Computed properties of BaCa3O12 (C2)

BaCa3O12 was modelled from CaO3 (Aea2) by replacing 25% of the Ca by Mg in an ordered pattern, then replacing Mg by Ba.

How was it computed?
Structure relaxed by r2SCAN in the program VASP. Also run on that structure: the hybrid HSE06 (Quantum ESPRESSO). Relaxed separately: PBEsol (VASP).

Computing times, on virtual CPUs of a shared Intel Xeon server
Method | k-points | One run
r2SCAN (VASP) | 5×5×5 | not given
PBEsol (VASP) | 5×5×5 | not given
mBJ (VASP) | 5×5×5 | not given
HSE06 (Quantum ESPRESSO) | 3×3×3 | 45 min on 16 CPUs
r2SCAN0 (VASP) | 3×3×3 | not given
One run is the wall time to compute the 16-atom cell from scratch, at fixed geometry with those k-points, plus any analysis of its bands, orbitals and charges, which differs between methods.

Optical values are for the mean permittivity over polarisations, from direct transitions, broadened by 0.1 eV or more, and lack excitons, local fields and phonons. They have a k-mesh of their own (8×8×8), which can leave them a few per cent off. The onset of absorption is not the band gap. In tests on known crystals, it was typically 23% too low in PBEsol and 8% too low in r2SCAN.

Where are the atoms?
data_BaCa3O12
_symmetry_space_group_name_H-M 'C2'
_symmetry_Int_Tables_number 5
_cell_length_a 13.193
_cell_length_b 6.081
_cell_length_c 5.977
_cell_angle_alpha 90
_cell_angle_beta 116.72
_cell_angle_gamma 90
loop_
_atom_site_label
_atom_site_fract_x
_atom_site_fract_y
_atom_site_fract_z
O1 0 0.451 0
O2 0 0.9948 0.5
O3 0.2402 0.4919 0.7364
O4 0.4304 0.0889 0.0757
O5 0.0818 0.1394 0.471
O6 0.3258 0.1362 0.4782
O7 0.2018 0.133 0.0459
Ba1 0 0.988 0
Ca1 0 0.4872 0.5
Ca2 0.2447 0.483 0.2502

What does the calculation predict?
Method | Band gap (eV) | Formation energy (eV/atom) | Volume per atom (Å³) | Onset of strong absorption (10 per μm), in eV
r2SCAN | 3.01 | −1.557 | 13.38 | 5.15
HSE06 | 4.57 | n/a | n/a | n/a
PBEsol | 2.44 | −1.516 | 13.16 | n/a

In r2SCAN the gap is direct; the valence edge is mainly O p. r2SCAN0 typically makes a semiconductor's gap 0.7 eV too wide. The hybrid r2SCAN0 in the program VASP disagrees on the band gap, giving 5.80 eV.

What is known of its stability?
At 0 K, the machine-learned potential SevenNet-l3i5 finds no imaginary vibration in a supercell of 64 atoms.